Relaxed structures: Ba5Bi2O2

In Ba5Bi2O2, one Bi atom in 8 (12-fold site) was replaced by As, Se or Sn. All runs used one cell of 36 atoms, in which the atoms and the lattice relaxed.

As substituting for Bi (12-fold site) in Ba5Bi2O2 (P4/mmm), 1 in 8, relaxed in r2SCAN:
{"group": "I4/mmm", "cell": {"a": 10.754, "c": 21.294}, "sites": [["As", "2b", 0, 0, 0.5], ["Ba", "8h", 0.2301, 0.2301, 0.5], ["Ba", "16n", 0, 0.2488, 0.3544], ["Ba", "16n", 0, 0.2505, 0.1331], ["Bi", "2a", 0, 0, 0], ["Bi", "4c", 0, 0.5, 0], ["Bi", "4d", 0, 0.5, 0.25], ["Bi", "4e", 0, 0, 0.2446], ["O", "16m", 0.2465, 0.2465, 0.3804]]}

As substituting for Bi (12-fold site) in Ba5Bi2O2 (P4/mmm), 1 in 8, relaxed in PBEsol:
{"group": "I4/mmm", "cell": {"a": 10.612, "c": 21.018}, "sites": [["As", "2b", 0, 0, 0.5], ["Ba", "8h", 0.2289, 0.2289, 0.5], ["Ba", "16n", 0, 0.2487, 0.354], ["Ba", "16n", 0, 0.2506, 0.1324], ["Bi", "2a", 0, 0, 0], ["Bi", "4c", 0, 0.5, 0], ["Bi", "4d", 0, 0.5, 0.25], ["Bi", "4e", 0, 0, 0.244], ["O", "16m", 0.2466, 0.2466, 0.3802]]}

Se substituting for Bi (12-fold site) in Ba5Bi2O2 (P4/mmm), 1 in 8, spin-polarized, relaxed in r2SCAN:
{"group": "I4", "cell": {"a": 10.702, "c": 21.76}, "sites": [["Ba", "8c", 0.0014, 0.2516, 0.621], ["Ba", "8c", 0.0018, 0.246, 0.1019], ["Ba", "8c", 0.0143, 0.7511, 0.4041], ["Ba", "8c", 0.0176, 0.7473, 0.882], ["Ba", "8c", 0.2255, 0.7726, 0.2504], ["Bi", "2a", 0, 0, 0.5136], ["Bi", "2a", 0, 0, 0.7537], ["Bi", "2a", 0, 0, 0.9906], ["Bi", "4b", 0, 0.5, 0.0029], ["Bi", "4b", 0, 0.5, 0.2527], ["O", "8c", 0.2342, 0.2453, 0.3686], ["O", "8c", 0.2454, 0.2457, 0.134], ["Se", "2a", 0, 0, 0.2084]]}

Se substituting for Bi (12-fold site) in Ba5Bi2O2 (P4/mmm), 1 in 8, spin-polarized, relaxed in PBEsol:
{"group": "I4", "cell": {"a": 10.579, "c": 21.312}, "sites": [["Ba", "8c", 0.0012, 0.7531, 0.103], ["Ba", "8c", 0.0018, 0.749, 0.62], ["Ba", "8c", 0.0136, 0.7469, 0.4027], ["Ba", "8c", 0.0183, 0.7484, 0.8822], ["Ba", "8c", 0.2276, 0.7696, 0.2502], ["Bi", "2a", 0, 0, 0.5086], ["Bi", "2a", 0, 0, 0.7529], ["Bi", "2a", 0, 0, 0.9925], ["Bi", "4b", 0, 0.5, 0.0027], ["Bi", "4b", 0, 0.5, 0.2523], ["O", "8c", 0.2318, 0.2455, 0.3694], ["O", "8c", 0.2449, 0.2466, 0.1325], ["Se", "2a", 0, 0, 0.2217]]}

Sn substituting for Bi (12-fold site) in Ba5Bi2O2 (P4/mmm), 1 in 8, spin-polarized, relaxed in r2SCAN:
{"group": "I4/mmm", "cell": {"a": 10.774, "c": 21.405}, "sites": [["Ba", "8h", 0.2497, 0.2497, 0], ["Ba", "16n", 0, 0.2491, 0.3605], ["Ba", "16n", 0, 0.2501, 0.1405], ["Bi", "2a", 0, 0, 0], ["Bi", "4c", 0, 0.5, 0], ["Bi", "4d", 0, 0.5, 0.25], ["Bi", "4e", 0, 0, 0.2499], ["O", "16m", 0.2491, 0.2491, 0.12], ["Sn", "2b", 0, 0, 0.5]]}

Sn substituting for Bi (12-fold site) in Ba5Bi2O2 (P4/mmm), 1 in 8, spin-polarized, relaxed in PBEsol:
{"group": "I4/mmm", "cell": {"a": 10.627, "c": 21.119}, "sites": [["Ba", "8h", 0.25, 0.25, 0.5], ["Ba", "16n", 0, 0.2492, 0.3607], ["Ba", "16n", 0, 0.2501, 0.1404], ["Bi", "2a", 0, 0, 0], ["Bi", "4c", 0, 0.5, 0], ["Bi", "4d", 0, 0.5, 0.25], ["Bi", "4e", 0, 0, 0.2501], ["O", "16m", 0.2491, 0.2491, 0.1202], ["Sn", "2b", 0, 0, 0.5]]}
